Relaxed structures: Zr2Pt3NiSi4

One point defect at a time was put into Zr2Pt3NiSi4: Si vacancy (site 2 of 3); Ni vacancy; Pt vacancy (5-fold site). The perfect cell has 40 atoms. Its lattice was held, and the atoms relaxed.

Zr2Pt3NiSi4 (P-4m2), relaxed in r2SCAN:
{"group": "P-4m2", "cell": {"a": 3.837, "c": 10.581}, "sites": [["Ni", "1a", 0, 0, 0], ["Pt", "1b", 0.5, 0.5, 0], ["Pt", "2g", 0, 0.5, 0.641], ["Si", "1c", 0.5, 0.5, 0.5], ["Si", "1d", 0, 0, 0.5], ["Si", "2g", 0, 0.5, 0.8649], ["Zr", "2g", 0, 0.5, 0.2203]]}

Zr2Pt3NiSi4 (P-4m2), relaxed in PBEsol:
{"group": "P-4m2", "cell": {"a": 3.816, "c": 10.564}, "sites": [["Ni", "1a", 0, 0, 0], ["Pt", "1b", 0.5, 0.5, 0], ["Pt", "2g", 0, 0.5, 0.6418], ["Si", "1c", 0.5, 0.5, 0.5], ["Si", "1d", 0, 0, 0.5], ["Si", "2g", 0, 0.5, 0.8649], ["Zr", "2g", 0, 0.5, 0.2211]]}

Zr2Pt3NiSi4 (P-4m2), relaxed in r2SCAN+rVV10:
{"group": "P-4m2", "cell": {"a": 3.826, "c": 10.564}, "sites": [["Ni", "1a", 0, 0, 0], ["Pt", "1b", 0.5, 0.5, 0], ["Pt", "2g", 0, 0.5, 0.6413], ["Si", "1c", 0.5, 0.5, 0.5], ["Si", "1d", 0, 0, 0.5], ["Si", "2g", 0, 0.5, 0.8649], ["Zr", "2g", 0, 0.5, 0.2208]]}

A neutral Si vacancy (site 2 of 3) in Zr2Pt3NiSi4 (P-4m2), 40-atom cell, relaxed in r2SCAN:
{"group": "I-4m2", "cell": {"a": 7.674, "c": 21.162}, "sites": [["Ni", "2c", 0, 0.5, 0.25], ["Ni", "2d", 0, 0.5, 0.75], ["Ni", "4e", 0, 0, 0.2497], ["Pt", "8h", 0.2496, 0.2504, 0.25], ["Pt", "8i", 0, 0.2476, 0.5706], ["Pt", "8i", 0, 0.253, 0.0702], ["Si", "2b", 0, 0, 0.5], ["Si", "4f", 0, 0.5, 0.5015], ["Si", "8g", 0.2452, 0.2452, 0], ["Si", "8i", 0, 0.2474, 0.1816], ["Si", "8i", 0, 0.2507, 0.6821], ["Zr", "8i", 0, 0.2479, 0.3606], ["Zr", "8i", 0, 0.2498, 0.8624]]}

A neutral Si vacancy (site 2 of 3) in Zr2Pt3NiSi4 (P-4m2), 40-atom cell, relaxed in PBEsol:
{"group": "I-4m2", "cell": {"a": 7.632, "c": 21.127}, "sites": [["Ni", "2c", 0, 0.5, 0.25], ["Ni", "2d", 0, 0.5, 0.75], ["Ni", "4e", 0, 0, 0.2499], ["Pt", "8h", 0.2498, 0.2502, 0.25], ["Pt", "8i", 0, 0.2481, 0.5707], ["Pt", "8i", 0, 0.2507, 0.071], ["Si", "2b", 0, 0, 0.5], ["Si", "4f", 0, 0.5, 0.5007], ["Si", "8g", 0.2441, 0.2441, 0], ["Si", "8i", 0, 0.2476, 0.182], ["Si", "8i", 0, 0.2505, 0.6819], ["Zr", "8i", 0, 0.2484, 0.3613], ["Zr", "8i", 0, 0.25, 0.8626]]}

A neutral Si vacancy (site 2 of 3) in Zr2Pt3NiSi4 (P-4m2), 40-atom cell, relaxed in r2SCAN+rVV10:
{"group": "I-4m2", "cell": {"a": 7.651, "c": 21.128}, "sites": [["Ni", "2c", 0, 0.5, 0.25], ["Ni", "2d", 0, 0.5, 0.75], ["Ni", "4e", 0, 0, 0.2498], ["Pt", "8h", 0.2496, 0.2504, 0.25], ["Pt", "8i", 0, 0.2476, 0.5708], ["Pt", "8i", 0, 0.2517, 0.0703], ["Si", "2b", 0, 0, 0.5], ["Si", "4f", 0, 0.5, 0.5013], ["Si", "8g", 0.2452, 0.2452, 0], ["Si", "8i", 0, 0.2473, 0.1817], ["Si", "8i", 0, 0.2505, 0.6821], ["Zr", "8i", 0, 0.2482, 0.361], ["Zr", "8i", 0, 0.25, 0.8626]]}

A neutral Ni vacancy in Zr2Pt3NiSi4 (P-4m2), 40-atom cell, relaxed in r2SCAN:
{"group": "I-4m2", "cell": {"a": 7.674, "c": 21.162}, "sites": [["Ni", "2a", 0, 0, 0], ["Ni", "4f", 0, 0.5, 0.5016], ["Pt", "8g", 0.2485, 0.2485, 0], ["Pt", "8i", 0, 0.2491, 0.8204], ["Pt", "8i", 0, 0.252, 0.3208], ["Si", "2c", 0, 0.5, 0.25], ["Si", "2d", 0, 0.5, 0.75], ["Si", "4e", 0, 0, 0.2507], ["Si", "8h", 0.2497, 0.2503, 0.25], ["Si", "8i", 0, 0.2375, 0.4346], ["Si", "8i", 0, 0.2486, 0.9322], ["Zr", "8i", 0, 0.2482, 0.6106], ["Zr", "8i", 0, 0.2539, 0.1088]]}

A neutral Ni vacancy in Zr2Pt3NiSi4 (P-4m2), 40-atom cell, relaxed in PBEsol:
{"group": "I-4m2", "cell": {"a": 7.632, "c": 21.127}, "sites": [["Ni", "2b", 0, 0, 0.5], ["Ni", "4f", 0, 0.5, 0.0014], ["Pt", "8g", 0.2485, 0.2485, 0.5], ["Pt", "8i", 0, 0.2484, 0.3207], ["Pt", "8i", 0, 0.2526, 0.8217], ["Si", "2c", 0, 0.5, 0.25], ["Si", "2d", 0, 0.5, 0.75], ["Si", "4e", 0, 0, 0.2487], ["Si", "8h", 0.2492, 0.2508, 0.75], ["Si", "8i", 0, 0.2336, 0.935], ["Si", "8i", 0, 0.2485, 0.4322], ["Zr", "8i", 0, 0.2496, 0.1117], ["Zr", "8i", 0, 0.2545, 0.609]]}

A neutral Ni vacancy in Zr2Pt3NiSi4 (P-4m2), 40-atom cell, relaxed in r2SCAN+rVV10:
{"group": "I-4m2", "cell": {"a": 7.651, "c": 21.128}, "sites": [["Ni", "2b", 0, 0, 0.5], ["Ni", "4f", 0, 0.5, 0.0015], ["Pt", "8g", 0.2485, 0.2485, 0.5], ["Pt", "8i", 0, 0.249, 0.3205], ["Pt", "8i", 0, 0.2522, 0.8211], ["Si", "2c", 0, 0.5, 0.25], ["Si", "2d", 0, 0.5, 0.75], ["Si", "4e", 0, 0, 0.2492], ["Si", "8h", 0.2496, 0.2504, 0.75], ["Si", "8i", 0, 0.2362, 0.9348], ["Si", "8i", 0, 0.2485, 0.4322], ["Zr", "8i", 0, 0.2486, 0.111], ["Zr", "8i", 0, 0.2541, 0.609]]}

A neutral Pt vacancy (5-fold site) in Zr2Pt3NiSi4 (P-4m2), 40-atom cell, relaxed in r2SCAN:
39
Lattice="0 7.6742 0 -7.6742 0 0 3.8371 3.8371 10.5809" pbc="T T T"
Ni -3.837 3.841 0.008
Pt -5.739 5.756 0.006
Pt -1.935 5.756 0.006
Ni -3.837 7.671 0.008
Si -5.768 3.823 1.42
Si -1.906 3.823 1.42
Si -5.768 7.688 1.42
Si -1.906 7.688 1.42
Zr -3.837 1.919 2.344
Zr 0 1.919 2.331
Zr 0 5.756 2.338
Zr -3.837 5.756 2.363
Pt -5.788 3.804 3.797
Pt -1.886 3.804 3.797
Pt -5.788 7.707 3.797
Pt -1.886 7.707 3.797
Si -3.837 3.822 5.248
Si -5.768 5.756 5.245
Si -1.906 5.756 5.245
Si -3.837 7.689 5.248
Si 0 3.707 5.444
Si 0 7.805 5.444
Si -1.788 9.593 5.45
Si 1.788 9.593 5.45
Pt -3.837 5.756 6.73
Pt 0 5.756 6.768
Pt -3.837 9.593 6.78
Zr -1.903 3.816 8.208
Zr 1.903 3.816 8.208
Zr -1.903 7.695 8.208
Zr 1.903 7.695 8.208
Si 0 9.593 9.034
Si -3.837 5.756 9.104
Si 0 5.756 9.147
Si -3.837 9.593 9.167
Ni -3.837 3.835 10.557
Pt -1.92 5.756 10.552
Pt 1.92 5.756 10.552
Ni -3.837 7.676 10.557

A neutral Pt vacancy (5-fold site) in Zr2Pt3NiSi4 (P-4m2), 40-atom cell, relaxed in PBEsol:
39
Lattice="0 7.6316 0 -7.6316 0 0 3.8158 3.8158 10.5635" pbc="T T T"
Si -5.732 3.806 1.418
Si -1.899 3.806 1.418
Si -5.732 7.641 1.418
Si -1.899 7.641 1.418
Zr -3.816 1.908 2.345
Zr 0 1.908 2.327
Zr 0 5.724 2.335
Zr -3.816 5.724 2.388
Pt -5.768 3.771 3.788
Pt -1.864 3.771 3.788
Pt -5.768 7.677 3.788
Pt -1.864 7.677 3.788
Si -3.816 3.796 5.232
Si -5.74 5.724 5.228
Si -1.891 5.724 5.228
Si -3.816 7.652 5.232
Si 0 3.676 5.468
Si 0 7.771 5.468
Si -1.768 9.54 5.475
Si 1.768 9.54 5.475
Pt -3.816 5.724 6.721
Pt 0 5.724 6.768
Pt -3.816 9.54 6.781
Zr -1.894 3.798 8.177
Zr 1.894 3.798 8.177
Zr -1.894 7.65 8.177
Zr 1.894 7.65 8.177
Si 0 9.54 8.979
Si -3.816 5.724 9.086
Si 0 5.724 9.132
Si -3.816 9.54 9.154
Ni -3.816 3.814 10.54
Pt -1.909 5.724 10.535
Pt 1.909 5.724 10.535
Ni -3.816 7.634 10.54
Ni 0 7.637 10.562
Pt -1.884 9.54 10.558
Pt 1.884 9.54 10.558
Ni 0 11.442 10.562

A neutral Pt vacancy (5-fold site) in Zr2Pt3NiSi4 (P-4m2), 40-atom cell, relaxed in r2SCAN+rVV10:
39
Lattice="0 7.6514 0 -7.6514 0 0 3.8257 3.8257 10.5642" pbc="T T T"
Ni -3.826 3.83 0.006
Pt -5.72 5.739 0.004
Pt -1.932 5.739 0.004
Ni -3.826 7.647 0.006
Si -5.75 3.813 1.418
Si -1.901 3.813 1.418
Si -5.75 7.664 1.418
Si -1.901 7.664 1.418
Zr -3.826 1.913 2.346
Zr 0 1.913 2.33
Zr 0 5.739 2.338
Zr -3.826 5.739 2.369
Pt -5.773 3.79 3.789
Pt -1.878 3.79 3.789
Pt -5.773 7.687 3.789
Pt -1.878 7.687 3.789
Si -3.826 3.81 5.238
Si -5.751 5.739 5.235
Si -1.9 5.739 5.235
Si -3.826 7.667 5.238
Si 0 3.693 5.443
Si 0 7.784 5.443
Si -1.78 9.564 5.45
Si 1.78 9.564 5.45
Pt -3.826 5.739 6.722
Pt 0 5.739 6.761
Pt -3.826 9.564 6.773
Zr -1.897 3.805 8.187
Zr 1.897 3.805 8.187
Zr -1.897 7.672 8.187
Zr 1.897 7.672 8.187
Si 0 9.564 9.008
Si -3.826 5.739 9.09
Si 0 5.739 9.132
Si -3.826 9.564 9.153
Ni -3.826 3.823 10.541
Pt -1.914 5.739 10.535
Pt 1.914 5.739 10.535
Ni -3.826 7.654 10.541
